Relaxed structures: PdCoO2

Films of PdCoO2 with (11-20) faces were cut to different thicknesses. Each has the bulk's composition, and bare surfaces. Indices refer to the conventional cell of the ordered crystal (R-3m). The in-plane lattice was held at the bulk's, and all atoms relaxed.

PdCoO2 (R-3m), relaxed in PBE (Quantum ESPRESSO):
{"group": "R-3m", "cell": {"a": 2.862, "c": 17.91}, "sites": [["Co", "3b", 0, 0, 0.5], ["O", "6c", 0, 0, 0.113], ["Pd", "3a", 0, 0, 0]]}

The (11-20) surface of PdCoO2 (R-3m), 4.3 Å film, relaxed in PBE (Quantum ESPRESSO):
12
Lattice="6.1942 0.0053 0 -1.3261 4.7757 0 0 0 15.8611" pbc="T T F"
O 3.638 1.751 6.529
O 1.23 3.03 6.529
Co 3.097 0.003 6.626
Pd -0.663 2.388 6.621
Pd 0 0 7.931
O 1.891 0.605 7.931
Co 2.434 2.391 7.931
O 2.977 4.176 7.931
Co 3.097 0.003 9.235
Pd -0.663 2.388 9.24
O 3.638 1.751 9.332
O 1.23 3.03 9.332

The (11-20) surface of PdCoO2 (R-3m), 5.7 Å film, relaxed in PBE (Quantum ESPRESSO):
16
Lattice="6.1942 0.0053 0 -1.3261 4.7757 0 0 0 17.2916" pbc="T T F"
O 3.632 1.763 6.517
O 1.237 3.018 6.517
Co 3.097 0.003 6.612
Pd -0.663 2.388 6.656
Pd 0 0 7.878
O 1.929 0.573 7.93
Co 2.434 2.391 7.855
O 2.939 4.208 7.93
Co 3.097 0.003 9.436
O 3.602 1.82 9.361
Pd -0.663 2.388 9.413
O 1.266 2.961 9.361
Pd 0 0 10.635
Co 2.434 2.391 10.679
O 1.9 0.63 10.774
O 2.969 4.151 10.774

The (11-20) surface of PdCoO2 (R-3m), 7.2 Å film, relaxed in PBE (Quantum ESPRESSO):
20
Lattice="6.1942 0.0053 0 -1.3261 4.7757 0 0 0 18.7221" pbc="T T F"
O 3.634 1.769 6.521
O 1.234 3.012 6.521
Co 3.097 0.003 6.604
Pd -0.663 2.388 6.67
Pd 0 0 7.914
O 1.933 0.568 7.932
Co 2.434 2.391 7.871
O 2.935 4.213 7.932
Co 3.097 0.003 9.361
O 3.581 1.845 9.361
Pd -0.663 2.388 9.361
O 1.287 2.936 9.361
Pd 0 0 10.808
O 1.933 0.568 10.79
O 2.935 4.213 10.79
Co 2.434 2.391 10.851
Co 3.097 0.003 12.118
Pd -0.663 2.388 12.052
O 3.634 1.769 12.201
O 1.234 3.012 12.201

The (11-20) surface of PdCoO2 (R-3m), 8.6 Å film, relaxed in PBE (Quantum ESPRESSO):
24
Lattice="6.1942 0.0053 0 -1.3261 4.7757 0 0 0 20.1526" pbc="T T F"
O 3.633 1.767 6.517
O 1.235 3.014 6.517
Co 3.097 0.003 6.605
Pd -0.663 2.388 6.683
Pd 0 0 7.922
O 1.932 0.568 7.934
Co 2.434 2.391 7.86
O 2.936 4.213 7.934
Co 3.097 0.003 9.374
O 3.58 1.847 9.359
Pd -0.663 2.388 9.394
O 1.288 2.934 9.359
Pd 0 0 10.759
O 1.951 0.546 10.794
Co 2.434 2.391 10.779
O 2.917 4.235 10.794
O 3.599 1.825 12.219
Pd -0.663 2.388 12.231
O 1.269 2.956 12.219
Co 3.097 0.003 12.292
Pd 0 0 13.469
Co 2.434 2.391 13.547
O 1.898 0.626 13.636
O 2.97 4.155 13.636
